Relaxed structures: Ti3AlN

A uniaxial stress strained Ti3AlN along [110]. Positive strain is tensile. Indices refer to the conventional cell of the ordered crystal (Pm-3m). The atoms and the rest of the lattice relaxed, so that the only stress is the imposed one.

Ti3AlN (Pm-3m), unstable to distortion according to a learned potential, relaxed in RPBE (SIESTA):
{"group": "Pm-3m", "cell": {"a": 4.159}, "sites": [["Al", "1a", 0, 0, 0], ["N", "1b", 0.5, 0.5, 0.5], ["Ti", "3c", 0, 0.5, 0.5]]}

Ti3AlN (Pm-3m), -3% uniaxial strain along [110], relaxed in PBE (VASP):
{"group": "Cmmm", "cell": {"a": 5.662, "b": 5.853, "c": 4.21}, "sites": [["Al", "2a", 0, 0, 0], ["N", "2c", 0, 0.5, 0.5], ["Ti", "2b", 0, 0.5, 0], ["Ti", "4f", 0.25, 0.25, 0.5]]}

Ti3AlN (Pm-3m), -3% uniaxial strain along [110], relaxed in RPBE (SIESTA):
{"group": "Cmmm", "cell": {"a": 5.706, "b": 5.874, "c": 4.258}, "sites": [["Al", "2a", 0, 0, 0], ["N", "2c", 0, 0.5, 0.5], ["Ti", "2b", 0, 0.5, 0], ["Ti", "4f", 0.25, 0.25, 0.5]]}

Ti3AlN (Pm-3m), -1.5% uniaxial strain along [110], relaxed in PBE (VASP):
{"group": "Cmmm", "cell": {"a": 5.75, "b": 5.819, "c": 4.19}, "sites": [["Al", "2a", 0, 0, 0], ["N", "2c", 0, 0.5, 0.5], ["Ti", "2b", 0, 0.5, 0], ["Ti", "4f", 0.25, 0.25, 0.5]]}

Ti3AlN (Pm-3m), -1.5% uniaxial strain along [110], relaxed in RPBE (SIESTA):
{"group": "Cmmm", "cell": {"a": 5.794, "b": 5.858, "c": 4.227}, "sites": [["Al", "2a", 0, 0, 0], ["N", "2c", 0, 0.5, 0.5], ["Ti", "2b", 0, 0.5, 0], ["Ti", "4f", 0.25, 0.25, 0.5]]}

Ti3AlN (Pm-3m), +1.5% uniaxial strain along [110], relaxed in PBE (VASP):
{"group": "Cmmm", "cell": {"a": 5.812, "b": 5.925, "c": 4.097}, "sites": [["Al", "2a", 0, 0, 0], ["N", "2c", 0, 0.5, 0.5], ["Ti", "2b", 0, 0.5, 0], ["Ti", "4f", 0.25, 0.25, 0.5]]}

Ti3AlN (Pm-3m), +1.5% uniaxial strain along [110], relaxed in RPBE (SIESTA):
{"group": "Cmmm", "cell": {"a": 5.877, "b": 5.97, "c": 4.114}, "sites": [["Al", "2a", 0, 0, 0], ["N", "2c", 0, 0.5, 0.5], ["Ti", "2b", 0, 0.5, 0], ["Ti", "4f", 0.25, 0.25, 0.5]]}

Ti3AlN (Pm-3m), +3% uniaxial strain along [110], relaxed in PBE (VASP):
{"group": "Cmmm", "cell": {"a": 5.784, "b": 6.013, "c": 4.072}, "sites": [["Al", "2a", 0, 0, 0], ["N", "2c", 0, 0.5, 0.5], ["Ti", "2b", 0, 0.5, 0], ["Ti", "4f", 0.25, 0.25, 0.5]]}

Ti3AlN (Pm-3m), +3% uniaxial strain along [110], relaxed in RPBE (SIESTA):
{"group": "Cmmm", "cell": {"a": 5.838, "b": 6.059, "c": 4.098}, "sites": [["Al", "2a", 0, 0, 0], ["N", "2c", 0, 0.5, 0.5], ["Ti", "2b", 0, 0.5, 0], ["Ti", "4f", 0.25, 0.25, 0.5]]}

Ti3AlN (Pm-3m), +3% uniaxial strain along [110], other dimensions held, relaxed in PBE (VASP):
{"group": "Cmmm", "cell": {"a": 5.838, "b": 6.013, "c": 4.128}, "sites": [["Al", "2a", 0, 0, 0], ["N", "2c", 0, 0.5, 0.5], ["Ti", "2b", 0, 0.5, 0], ["Ti", "4f", 0.25, 0.25, 0.5]]}

Ti3AlN (Pm-3m), +3% uniaxial strain along [110], other dimensions held, relaxed in RPBE (SIESTA):
{"group": "Cmmm", "cell": {"a": 5.882, "b": 6.059, "c": 4.159}, "sites": [["Al", "2a", 0, 0, 0], ["N", "2c", 0, 0.5, 0.5], ["Ti", "2b", 0, 0.5, 0], ["Ti", "4f", 0.25, 0.25, 0.5]]}
